Monoclinic Ba2VSe3S from first principles

This crystal was built from Ba2VS4 (P21/m) by replacing 75% of the S by Se in an ordered pattern.

Method
Structure relaxed by r2SCAN in the program VASP. Relaxed separately: PBEsol (VASP) and the machine-learned potential PET-OMat-S.

Computing times, on virtual CPUs of a shared Intel Xeon server
Method | k-points | One run
r2SCAN (VASP) | 5×5×4 | 16 min on 16 CPUs
PBEsol (VASP) | 5×5×4 | 7.2 min on 16 CPUs
HSE06 (VASP) | 3×3×2 | 28 min on 16 CPUs
PET-OMat-S | n/a | under 1 s on 1 CPU
One run is the wall time to compute the 14-atom cell from scratch, at fixed geometry with those k-points, plus any analysis of its bands, orbitals and charges, which differs between methods.

The formation energy's elemental references include the S8 molecule. The spins were started parallel, and another order may lie lower. The k-mesh alone can make changes of about 3% in the density of states, so its trend here is hardly resolved.

Properties
Property | r2SCAN | PBEsol | PET-OMat-S
Formation energy (eV/atom) | −1.789 | −1.506 | −1.495
Spin moment per atom (μB) | 0.14 | 0.14 | n/a
Volume per atom (Å³) | 30.26 | 28.26 | 30.96
Bulk modulus (GPa) | n/a | n/a | 26

It has no band gap in r2SCAN, and the states at the Fermi level are mainly V d. PBEsol+DMFT in the program w2dynamics has no result, as its self-consistent loop didn't settle.

Stability
At 0 K, PET-OMat-S finds no imaginary vibration in a supercell of 56 atoms. Its r2SCAN energy of mixing from Ba2VS4 and Ba2VSe4 in the P21/m structure is −6 meV/atom.

Structure
The crystal is monoclinic (P21). Its primitive cell in extended XYZ format, in Å:
14
Lattice="7.086 0 -0.0014 0 6.8606 0 -2.9744 0 8.7136" pbc="T T T"
Se 5.99 5.162 0.484
Se -1.879 1.731 8.229
Se 4.592 5.14 5.558
Se -0.481 1.709 3.154
Se 1.281 0.047 6.325
Se 2.83 3.477 2.387
S 2.742 6.853 2.348
S 1.37 3.423 6.364
V 2.65 5.101 6.883
V 1.461 1.671 1.829
Ba 0.256 5.125 3.702
Ba 3.856 1.694 5.011
Ba -0.808 5.161 8.347
Ba 4.92 1.73 0.365